Relaxed structures: YAl2

In YAl2, every Y atom was replaced by Ca, Sc or La. Each began in the structure of YAl2, and the atoms and the lattice relaxed within its symmetry.

ScAl2 (Fd-3m), held on the lattice of YAl2, relaxed in PBE (VASP):
{"group": "Fd-3m", "origin": 2, "cell": {"a": 7.874}, "sites": [["Al", "16c", 0, 0, 0], ["Sc", "8b", 0.125, 0.125, 0.625]]}
